Computed properties of Mg2Be3SSe4 (R3m)

Mg2Be3SSe4 was built from Mg2Zn3SSe4 (R3m; itself made from Zn5SSe4 by substitution) by replacing Zn by Be.

Structure relaxed by HSE06 in the program VASP. Also run on that structure: G0W0@r2SCAN (VASP).

Computing times, on virtual CPUs of a shared AMD EPYC server
Method | k-points | One run
HSE06 (VASP) | 3×3×3 | 5.8 min on 2 CPUs
r2SCAN (VASP) | 8×8×8 | 3.7 min on 4 CPUs
r2SCAN+rVV10 (VASP) | 8×8×8 | 14 min on 2 CPUs
G0W0@r2SCAN (VASP) | 4×4×4 | 42 min on 16 CPUs
evGW@r2SCAN (VASP) | 4×4×4 | 69 min on 16 CPUs
One run is the wall time to compute the 10-atom cell from scratch, at fixed geometry with those k-points, plus any analysis of its bands, orbitals and charges, which differs between methods. Semilocal runs correct the energies, forces and stresses of HSE06 (VASP) for a coarse k-mesh, and a single run's time leaves them out.

The G0W0@r2SCAN gap is rough, as its basis and k-mesh aren't fully converged. The formation energy's elemental references include the S8 molecule. The HSE06 k-mesh is coarse, which can put its gap about 0.1 eV off.

The crystal is trigonal (R3m). Its primitive cell in JSON:
{"lattice_angstrom": [[-3.7907, 0.0, 0.0], [-1.8954, 0.0, -3.2829], [1.8954, -15.933, 1.0943]], "species": ["Mg", "Mg", "S", "Be", "Be", "Be", "Se", "Se", "Se", "Se"], "fractional": [[0.2046, 0.2046, 0.6139], [0.7942, 0.7942, 0.3825], [0.9539, 0.9539, 0.8618], [0.9975, 0.9975, 0.9925], [0.6078, 0.6078, 0.8235], [0.3922, 0.3922, 0.1766], [0.5617, 0.5617, 0.685], [0.1516, 0.1516, 0.4547], [0.7405, 0.7405, 0.2216], [0.3459, 0.3459, 0.0378]]}

At 0 K, the machine-learned potential PET-OMat-S finds no imaginary vibration in a supercell of 40 atoms.

Property | Method and value
Band gap (eV) | HSE06 gives 3.34, G0W0@r2SCAN gives 3.88
Formation energy (eV/atom) | HSE06 gives −1.056
Volume per atom (Å³) | HSE06 gives 19.83

In HSE06 the gap is indirect; the valence edge is mainly Se p. evGW@r2SCAN tends to overestimate gaps. The self-consistent evGW@r2SCAN in the program VASP gives a band gap of 4.14 eV. PBEsol in the program VASP disagrees on the band gap, giving 2.17 eV.